Relaxed structures: AgH4WNS4

In AgH4WNS4, every Ag atom was replaced by Li, Cu or Au. Each began in the structure of AgH4WNS4, and the atoms and the lattice relaxed within its symmetry.

AgH4WNS4 (I-4), relaxed in r2SCAN+D3(BJ) (our DFT code):
{"group": "I-4", "cell": {"a": 7.903, "c": 5.835}, "sites": [["Ag", "2a", 0, 0, 0], ["H", "8g", 0.0439, 0.4022, 0.6507], ["N", "2d", 0, 0.5, 0.75], ["S", "8g", 0.122, 0.7992, 0.294], ["W", "2b", 0, 0, 0.5]]}

AgH4WNS4 (I-4), relaxed in rVV10 (our DFT code):
{"group": "I-4", "cell": {"a": 7.93, "c": 5.92}, "sites": [["Ag", "2a", 0, 0, 0], ["H", "8g", 0.0451, 0.4017, 0.6514], ["N", "2d", 0, 0.5, 0.75], ["S", "8g", 0.124, 0.797, 0.2955], ["W", "2b", 0, 0, 0.5]]}

AgH4WNS4 (I-4), relaxed in SCAN+rVV10 (VASP):
{"group": "I-4", "cell": {"a": 7.903, "c": 5.8}, "sites": [["Ag", "2a", 0, 0, 0], ["H", "8g", 0.0442, 0.402, 0.6499], ["N", "2d", 0, 0.5, 0.75], ["S", "8g", 0.1224, 0.7998, 0.2931], ["W", "2b", 0, 0, 0.5]]}

AgH4WNS4 (I-4), relaxed in HSE06+D3(BJ) (our DFT code):
{"group": "I-4", "cell": {"a": 7.76, "c": 5.811}, "sites": [["Ag", "2a", 0, 0, 0], ["H", "8g", 0.0432, 0.3999, 0.6504], ["N", "2d", 0, 0.5, 0.75], ["S", "8g", 0.1215, 0.7949, 0.295], ["W", "2b", 0, 0, 0.5]]}

AgH4WNS4 (I-4), relaxed in vdW-DF2 (SIESTA):
{"group": "I-4", "cell": {"a": 8.089, "c": 6.241}, "sites": [["Ag", "2a", 0, 0, 0], ["H", "8g", 0.0466, 0.4025, 0.6557], ["N", "2d", 0, 0.5, 0.75], ["S", "8g", 0.127, 0.8022, 0.3044], ["W", "2b", 0, 0, 0.5]]}

LiH4WNS4 (I-4), relaxed in rVV10 (our DFT code):
{"group": "I-4", "cell": {"a": 7.914, "c": 5.95}, "sites": [["H", "8g", 0.0413, 0.3997, 0.6521], ["Li", "2a", 0, 0, 0], ["N", "2d", 0, 0.5, 0.75], ["S", "8g", 0.1199, 0.8064, 0.2817], ["W", "2b", 0, 0, 0.5]]}

LiH4WNS4 (I-4), relaxed in SCAN+rVV10 (VASP):
{"group": "I-4", "cell": {"a": 7.877, "c": 5.909}, "sites": [["H", "8g", 0.0388, 0.3993, 0.652], ["Li", "2a", 0, 0, 0], ["N", "2d", 0, 0.5, 0.75], ["S", "8g", 0.119, 0.8082, 0.2838], ["W", "2b", 0, 0, 0.5]]}

LiH4WNS4 (I-4), relaxed in HSE06+D3(BJ) (our DFT code):
{"group": "I-4", "cell": {"a": 7.772, "c": 5.825}, "sites": [["H", "8g", 0.0383, 0.398, 0.6507], ["Li", "2a", 0, 0, 0], ["N", "2d", 0, 0.5, 0.75], ["S", "8g", 0.1172, 0.8043, 0.2813], ["W", "2b", 0, 0, 0.5]]}

CuH4WNS4 (I-4), relaxed in rVV10 (our DFT code):
{"group": "I-4", "cell": {"a": 8.002, "c": 5.482}, "sites": [["Cu", "2a", 0, 0, 0], ["H", "8g", 0.0435, 0.4025, 0.6429], ["N", "2d", 0, 0.5, 0.75], ["S", "8g", 0.1164, 0.8028, 0.265], ["W", "2b", 0, 0, 0.5]]}

CuH4WNS4 (I-4), relaxed in SCAN+rVV10 (VASP):
{"group": "I-4", "cell": {"a": 7.96, "c": 5.389}, "sites": [["Cu", "2a", 0, 0, 0], ["H", "8g", 0.0421, 0.4023, 0.6417], ["N", "2d", 0, 0.5, 0.75], ["S", "8g", 0.1145, 0.8052, 0.263], ["W", "2b", 0, 0, 0.5]]}

CuH4WNS4 (I-4), relaxed in HSE06+D3(BJ) (our DFT code):
{"group": "I-4", "cell": {"a": 7.815, "c": 5.407}, "sites": [["Cu", "2a", 0, 0, 0], ["H", "8g", 0.0416, 0.4004, 0.6425], ["N", "2d", 0, 0.5, 0.75], ["S", "8g", 0.1148, 0.8003, 0.267], ["W", "2b", 0, 0, 0.5]]}

AuH4WNS4 (I-4), relaxed in rVV10 (our DFT code):
{"group": "I-4", "cell": {"a": 7.963, "c": 5.785}, "sites": [["Au", "2a", 0, 0, 0], ["H", "8g", 0.0476, 0.4035, 0.6489], ["N", "2d", 0, 0.5, 0.75], ["S", "8g", 0.1235, 0.7954, 0.292], ["W", "2b", 0, 0, 0.5]]}

AuH4WNS4 (I-4), relaxed in LDA (VASP):
{"group": "I-4", "cell": {"a": 7.716, "c": 5.589}, "sites": [["Au", "2a", 0, 0, 0], ["H", "8g", 0.0479, 0.3986, 0.6452], ["N", "2d", 0, 0.5, 0.75], ["S", "8g", 0.1238, 0.7919, 0.2853], ["W", "2b", 0, 0, 0.5]]}

AuH4WNS4 (I-4), relaxed in SCAN+rVV10 (VASP):
{"group": "I-4", "cell": {"a": 7.939, "c": 5.618}, "sites": [["Au", "2a", 0, 0, 0], ["H", "8g", 0.0483, 0.4046, 0.6464], ["N", "2d", 0, 0.5, 0.75], ["S", "8g", 0.121, 0.7985, 0.2861], ["W", "2b", 0, 0, 0.5]]}

AuH4WNS4 (I-4), relaxed in HSE06+D3(BJ) (our DFT code):
{"group": "I-4", "cell": {"a": 7.786, "c": 5.656}, "sites": [["Au", "2a", 0, 0, 0], ["H", "8g", 0.0471, 0.4022, 0.6475], ["N", "2d", 0, 0.5, 0.75], ["S", "8g", 0.1207, 0.7936, 0.2898], ["W", "2b", 0, 0, 0.5]]}

AuH4WNS4 (I-4), relaxed in vdW-DF2 (SIESTA):
{"group": "I-4", "cell": {"a": 8.144, "c": 6.055}, "sites": [["Au", "2a", 0, 0, 0], ["H", "8g", 0.0486, 0.4045, 0.6525], ["N", "2d", 0, 0.5, 0.75], ["S", "8g", 0.1268, 0.8, 0.3024], ["W", "2b", 0, 0, 0.5]]}

AuH4WNS4 (I-4), held on the lattice of AgH4WNS4, relaxed in r2SCAN+D3(BJ) (our DFT code):
{"group": "I-4", "cell": {"a": 7.902, "c": 5.834}, "sites": [["Au", "2a", 0, 0, 0], ["H", "8g", 0.0475, 0.4038, 0.6508], ["N", "2d", 0, 0.5, 0.75], ["S", "8g", 0.1218, 0.7993, 0.2907], ["W", "2b", 0, 0, 0.5]]}

AuH4WNS4 (I-4), held on the lattice of AgH4WNS4, relaxed in rVV10 (our DFT code):
{"group": "I-4", "cell": {"a": 7.93, "c": 5.92}, "sites": [["Au", "2a", 0, 0, 0], ["H", "8g", 0.048, 0.403, 0.6515], ["N", "2d", 0, 0.5, 0.75], ["S", "8g", 0.1241, 0.7966, 0.2934], ["W", "2b", 0, 0, 0.5]]}

AuH4WNS4 (I-4), held on the lattice of AgH4WNS4, relaxed in SCAN+rVV10 (VASP):
{"group": "I-4", "cell": {"a": 7.902, "c": 5.8}, "sites": [["Au", "2a", 0, 0, 0], ["H", "8g", 0.0489, 0.4042, 0.65], ["N", "2d", 0, 0.5, 0.75], ["S", "8g", 0.1216, 0.8003, 0.288], ["W", "2b", 0, 0, 0.5]]}

AuH4WNS4 (I-4), held on the lattice of AgH4WNS4, relaxed in HSE06+D3(BJ) (our DFT code):
{"group": "I-4", "cell": {"a": 7.761, "c": 5.811}, "sites": [["Au", "2a", 0, 0, 0], ["H", "8g", 0.0475, 0.4018, 0.6505], ["N", "2d", 0, 0.5, 0.75], ["S", "8g", 0.1213, 0.7953, 0.2915], ["W", "2b", 0, 0, 0.5]]}
